Relaxed structures: HgZn2S2Se

The amount of Al in HgZn2S2Se was varied, by putting it in place of one Hg atom (next to 1 S and 3 Se) in cells of 36 and 24 atoms. In each cell the atoms and the lattice relaxed.

HgZn2S2Se (P3m1), relaxed in LAK (VASP):
{"group": "P3m1", "cell": {"a": 4.011, "c": 20.325}, "sites": [["Hg", "1a", 0, 0, 0.1427], ["Hg", "1b", "1/3", "2/3", 0.338], ["S", "1a", 0, 0, 0.0163], ["S", "1a", 0, 0, 0.7116], ["S", "1b", "1/3", "2/3", 0.5595], ["S", "1b", "1/3", "2/3", 0.8642], ["Se", "1a", 0, 0, 0.4025], ["Se", "1b", "1/3", "2/3", 0.2074], ["Zn", "1a", 0, 0, 0.5244], ["Zn", "1a", 0, 0, 0.8275], ["Zn", "1b", "1/3", "2/3", 0.6753], ["Zn", "1b", "1/3", "2/3", 0.9807]]}

HgZn2S2Se (P3m1), relaxed in WC (SIESTA):
{"group": "P3m1", "cell": {"a": 3.92, "c": 19.788}, "sites": [["Hg", "1a", 0, 0, 0.1427], ["Hg", "1b", "1/3", "2/3", 0.337], ["S", "1a", 0, 0, 0.0174], ["S", "1a", 0, 0, 0.7116], ["S", "1b", "1/3", "2/3", 0.5587], ["S", "1b", "1/3", "2/3", 0.8643], ["Se", "1a", 0, 0, 0.4008], ["Se", "1b", "1/3", "2/3", 0.2068], ["Zn", "1a", 0, 0, 0.5244], ["Zn", "1a", 0, 0, 0.8288], ["Zn", "1b", "1/3", "2/3", 0.6761], ["Zn", "1b", "1/3", "2/3", 0.9814]]}

Al substituting for Hg (next to 1 S and 3 Se) in HgZn2S2Se (P3m1), 16.7% Al, spin-polarized, relaxed in PBE (VASP):
{"group": "P31m", "cell": {"a": 6.921, "c": 20.191}, "sites": [["Al", "1a", 0, 0, 0.1491], ["Hg", "2b", "1/3", "2/3", 0.1404], ["Hg", "3c", 0, 0.3242, 0.3368], ["S", "1a", 0, 0, 0.0311], ["S", "1a", 0, 0, 0.7111], ["S", "2b", "1/3", "2/3", 0.0137], ["S", "2b", "1/3", "2/3", 0.7134], ["S", "3c", 0, 0.3292, 0.8658], ["S", "3c", 0, 0.3357, 0.5593], ["Se", "1a", 0, 0, 0.4053], ["Se", "2b", "1/3", "2/3", 0.3982], ["Se", "3c", 0, 0.3111, 0.2011], ["Zn", "1a", 0, 0, 0.5273], ["Zn", "1a", 0, 0, 0.8272], ["Zn", "2b", "1/3", "2/3", 0.5218], ["Zn", "2b", "1/3", "2/3", 0.83], ["Zn", "3c", 0, 0.3321, 0.9823], ["Zn", "3c", 0, 0.3353, 0.6759]]}

Al substituting for Hg (next to 1 S and 3 Se) in HgZn2S2Se (P3m1), 16.7% Al, spin-polarized, relaxed in WC (SIESTA):
{"group": "P31m", "cell": {"a": 6.741, "c": 19.881}, "sites": [["Al", "1a", 0, 0, 0.1483], ["Hg", "2b", "1/3", "2/3", 0.1395], ["Hg", "3c", 0, 0.2956, 0.3371], ["S", "1a", 0, 0, 0.0282], ["S", "1a", 0, 0, 0.7081], ["S", "2b", "1/3", "2/3", 0.0136], ["S", "2b", "1/3", "2/3", 0.7143], ["S", "3c", 0, 0.3281, 0.8653], ["S", "3c", 0, 0.3431, 0.5592], ["Se", "1a", 0, 0, 0.4194], ["Se", "2b", "1/3", "2/3", 0.3917], ["Se", "3c", 0, 0.3151, 0.2039], ["Zn", "1a", 0, 0, 0.5408], ["Zn", "1a", 0, 0, 0.8246], ["Zn", "2b", "1/3", "2/3", 0.5161], ["Zn", "2b", "1/3", "2/3", 0.8308], ["Zn", "3c", 0, 0.3291, 0.9818], ["Zn", "3c", 0, 0.3411, 0.6756]]}

Al substituting for Hg (next to 1 S and 3 Se) in HgZn2S2Se (P3m1), 25% Al, relaxed in PBE (VASP):
24
Lattice="3.9939 0 0 -1.9969 -3.4588 0 0 0 -40.2954" pbc="T T T"
Zn 0 -2.306 -40.022
S 0 -2.306 -37.694
Zn 0 0 -36.917
S 0 0 -34.588
Zn 0 -2.306 -33.818
S 0 -2.306 -31.484
Zn 0 0 -30.734
Se 0 0 -28.28
Hg 0 -2.306 -26.97
Se 0 -2.306 -24.343
Hg 0 0 -23.036
S 0 0 -20.49
Zn 0 -2.306 -19.763
S 0 -2.306 -17.401
Zn 0 0 -16.668
S 0 0 -14.307
Zn 0 -2.306 -13.578
S 0 -2.306 -11.212
Zn 0 0 -10.507
Se 0 0 -8.008
Hg 0 -2.306 -6.723
Se 0 -2.306 -3.745
Al 0 0 -2.818
S 0 0 -0.512

Al substituting for Hg (next to 1 S and 3 Se) in HgZn2S2Se (P3m1), 25% Al, relaxed in WC (SIESTA):
24
Lattice="3.923 0 0 -1.9615 -3.3974 0 0 0 -39.234" pbc="T T T"
Zn 0 -2.265 -39.021
S 0 -2.265 -36.714
Zn 0 0 -35.985
S 0 0 -33.683
Zn 0 -2.265 -32.957
S 0 -2.265 -30.652
Zn 0 0 -29.949
Se 0 0 -27.523
Hg 0 -2.265 -26.261
Se 0 -2.265 -23.684
Hg 0 0 -22.421
S 0 0 -19.936
Zn 0 -2.265 -19.234
S 0 -2.265 -16.912
Zn 0 0 -16.219
S 0 0 -13.895
Zn 0 -2.265 -13.201
S 0 -2.265 -10.875
Zn 0 0 -10.206
Se 0 0 -7.749
Hg 0 -2.265 -6.484
Se 0 -2.265 -3.751
Al 0 0 -2.808
S 0 0 -0.498
